Relaxed structures: GdO

In GdO, every Gd atom was replaced by Ga, La or Ce. Each began in the structure of GdO, and the atoms and the lattice relaxed within its symmetry.

GdO (R3m), spin-polarized, relaxed in PBE (VASP):
{"group": "R3m", "cell": {"a": 3.805, "c": 9.334}, "sites": [["Gd", "3a", 0, 0, 0.0004], ["O", "3a", 0, 0, 0.7496]]}

GaO (R3m), unstable to distortion according to a learned potential, relaxed in PBE (VASP):
{"group": "R3m", "cell": {"a": 3.433, "c": 8.425}, "sites": [["Ga", "3a", 0, 0, 0.9999], ["O", "3a", 0, 0, 0.7501]]}

LaO (R3m), relaxed in PBE (VASP):
{"group": "R3m", "cell": {"a": 4.006, "c": 9.815}, "sites": [["La", "3a", 0, 0, 0.9999], ["O", "3a", 0, 0, 0.7501]]}

CeO (R3m), spin-polarized, not the ground state, relaxed in PBE (VASP):
{"group": "R3m", "cell": {"a": 3.882, "c": 19.145}, "sites": [["Ce", "3a", 0, 0, 0.4991], ["Ce", "3a", 0, 0, 0.9991], ["O", "3a", 0, 0, 0.1259], ["O", "3a", 0, 0, 0.6259]]}

LaO (R3m), held on the lattice of GdO, relaxed in PBE (VASP):
{"group": "R3m", "cell": {"a": 3.805, "c": 9.334}, "sites": [["La", "3a", 0, 0, 0.9996], ["O", "3a", 0, 0, 0.7504]]}
